Relaxed structures: Ga2SeS

One point defect at a time was put into Ga2SeS: S vacancy (site 1 of 4); S vacancy (site 4 of 4); Ga vacancy (site 8 of 8). The perfect cell has 48 atoms. Its lattice was held, and the atoms relaxed.

Ga2SeS (P3m1), relaxed in PBE+D3(BJ) (GPAW):
{"group": "P3m1", "cell": {"a": 3.692, "c": 31.402}, "sites": [["Ga", "1b", "1/3", "2/3", 0.0901], ["Ga", "1b", "1/3", "2/3", 0.1682], ["Ga", "1b", "1/3", "2/3", 0.5829], ["Ga", "1b", "1/3", "2/3", 0.6612], ["Ga", "1c", "2/3", "1/3", 0.3402], ["Ga", "1c", "2/3", "1/3", 0.4183], ["Ga", "1c", "2/3", "1/3", 0.8332], ["Ga", "1c", "2/3", "1/3", 0.9111], ["S", "1b", "1/3", "2/3", 0.452], ["S", "1c", "2/3", "1/3", 0.2019], ["S", "1c", "2/3", "1/3", 0.5493], ["S", "1c", "2/3", "1/3", 0.6949], ["Se", "1b", "1/3", "2/3", 0.3012], ["Se", "1b", "1/3", "2/3", 0.7942], ["Se", "1b", "1/3", "2/3", 0.9502], ["Se", "1c", "2/3", "1/3", 0.0511]]}

A neutral S vacancy (site 1 of 4) in Ga2SeS (P3m1), 48-atom cell, relaxed in PBE+D3(BJ) (GPAW):
{"group": "P31m", "cell": {"a": 6.396, "c": 31.402}, "sites": [["Ga", "1a", 0, 0, 0.3412], ["Ga", "1a", 0, 0, 0.4195], ["Ga", "1a", 0, 0, 0.8312], ["Ga", "1a", 0, 0, 0.909], ["Ga", "2b", "1/3", "2/3", 0.341], ["Ga", "2b", "1/3", "2/3", 0.4192], ["Ga", "2b", "1/3", "2/3", 0.8299], ["Ga", "2b", "1/3", "2/3", 0.908], ["Ga", "3c", 0, 0.2932, 0.6656], ["Ga", "3c", 0, 0.3202, 0.5863], ["Ga", "3c", 0, 0.3333, 0.1674], ["Ga", "3c", 0, 0.3333, 0.0892], ["S", "1a", 0, 0, 0.2012], ["S", "1a", 0, 0, 0.5479], ["S", "2b", "1/3", "2/3", 0.2012], ["S", "2b", "1/3", "2/3", 0.5551], ["S", "2b", "1/3", "2/3", 0.6945], ["S", "3c", 0, 0.334, 0.453], ["Se", "1a", 0, 0, 0.0501], ["Se", "2b", "1/3", "2/3", 0.0502], ["Se", "3c", 0, 0.3308, 0.7912], ["Se", "3c", 0, 0.333, 0.302], ["Se", "3c", 0, 0.3347, 0.9475]]}

A neutral S vacancy (site 4 of 4) in Ga2SeS (P3m1), 48-atom cell, relaxed in PBE+D3(BJ) (GPAW):
{"group": "P31m", "cell": {"a": 6.396, "c": 31.402}, "sites": [["Ga", "1a", 0, 0, 0.0912], ["Ga", "1a", 0, 0, 0.1695], ["Ga", "1a", 0, 0, 0.5806], ["Ga", "1a", 0, 0, 0.6588], ["Ga", "2b", "1/3", "2/3", 0.091], ["Ga", "2b", "1/3", "2/3", 0.1692], ["Ga", "2b", "1/3", "2/3", 0.5793], ["Ga", "2b", "1/3", "2/3", 0.6579], ["Ga", "3c", 0, 0.6667, 0.8321], ["Ga", "3c", 0, 0.6667, 0.9102], ["Ga", "3c", 0, 0.6851, 0.344], ["Ga", "3c", 0, 0.7101, 0.4232], ["S", "2b", "1/3", "2/3", 0.4512], ["S", "3c", 0, 0.6655, 0.6919], ["S", "3c", 0, 0.6659, 0.2031], ["S", "3c", 0, 0.6691, 0.5461], ["Se", "1a", 0, 0, 0.2989], ["Se", "1a", 0, 0, 0.7931], ["Se", "1a", 0, 0, 0.9493], ["Se", "2b", "1/3", "2/3", 0.3082], ["Se", "2b", "1/3", "2/3", 0.7931], ["Se", "2b", "1/3", "2/3", 0.9493], ["Se", "3c", 0, 0.667, 0.052]]}

A neutral Ga vacancy (site 8 of 8) in Ga2SeS (P3m1), 48-atom cell, relaxed in PBE+D3(BJ) (GPAW):
{"group": "P31m", "cell": {"a": 6.396, "c": 31.402}, "sites": [["Ga", "1a", 0, 0, 0.4483], ["Ga", "1a", 0, 0, 0.8328], ["Ga", "1a", 0, 0, 0.9108], ["Ga", "2b", "1/3", "2/3", 0.332], ["Ga", "2b", "1/3", "2/3", 0.411], ["Ga", "2b", "1/3", "2/3", 0.8329], ["Ga", "2b", "1/3", "2/3", 0.9109], ["Ga", "3c", 0, 0.332, 0.6599], ["Ga", "3c", 0, 0.3343, 0.0909], ["Ga", "3c", 0, 0.3345, 0.1691], ["Ga", "3c", 0, 0.3351, 0.5816], ["S", "1a", 0, 0, 0.202], ["S", "1a", 0, 0, 0.5474], ["S", "1a", 0, 0, 0.6939], ["S", "2b", "1/3", "2/3", 0.2029], ["S", "2b", "1/3", "2/3", 0.5479], ["S", "2b", "1/3", "2/3", 0.6932], ["S", "3c", 0, 0.351, 0.4526], ["Se", "1a", 0, 0, 0.052], ["Se", "2b", "1/3", "2/3", 0.0515], ["Se", "3c", 0, 0.2925, 0.3051], ["Se", "3c", 0, 0.3333, 0.9498], ["Se", "3c", 0, 0.3334, 0.7936]]}
